Relaxed structures: FePtNi2

In FePtNi2, every Pt atom was replaced by Mn, Co or Au. Each began in the structure of FePtNi2, and the atoms and the lattice relaxed within its symmetry.

FePtNi2 (Pmma), spin-polarized, relaxed in revPBE (SIESTA):
{"group": "Pmma", "cell": {"a": 5.342, "b": 3.627, "c": 5.275}, "sites": [["Fe", "2e", 0.25, 0, 0.2707], ["Ni", "2d", 0, 0.5, 0.5], ["Ni", "2e", 0.25, 0, 0.7341], ["Pt", "2b", 0, 0.5, 0]]}

FeCoNi2 (Pmma), spin-polarized, relaxed in revPBE (SIESTA):
{"group": "Pmma", "cell": {"a": 5.037, "b": 3.57, "c": 5.062}, "sites": [["Co", "2b", 0, 0.5, 0], ["Fe", "2e", 0.25, 0, 0.2453], ["Ni", "2d", 0, 0.5, 0.5], ["Ni", "2e", 0.25, 0, 0.7474]]}

FeAuNi2 (Pmma), spin-polarized, relaxed in revPBE (SIESTA):
{"group": "Pmma", "cell": {"a": 5.486, "b": 3.568, "c": 5.49}, "sites": [["Au", "2b", 0, 0.5, 0], ["Fe", "2e", 0.25, 0, 0.2919], ["Ni", "2d", 0, 0.5, 0.5], ["Ni", "2e", 0.25, 0, 0.7265]]}

FeCoNi2 (Pmma), held on the lattice of FePtNi2, spin-polarized, relaxed in PBEsol (Quantum ESPRESSO):
{"group": "Pmma", "cell": {"a": 5.236, "b": 3.54, "c": 5.162}, "sites": [["Co", "2b", 0, 0.5, 0], ["Fe", "2e", 0.25, 0, 0.2455], ["Ni", "2d", 0, 0.5, 0.5], ["Ni", "2e", 0.25, 0, 0.7492]]}

FeCoNi2 (Pmma), held on the lattice of FePtNi2, spin-polarized, relaxed in revPBE (SIESTA):
{"group": "Pmma", "cell": {"a": 5.342, "b": 3.626, "c": 5.275}, "sites": [["Co", "2b", 0, 0.5, 0], ["Fe", "2e", 0.25, 0, 0.2448], ["Ni", "2d", 0, 0.5, 0.5], ["Ni", "2e", 0.25, 0, 0.7486]]}
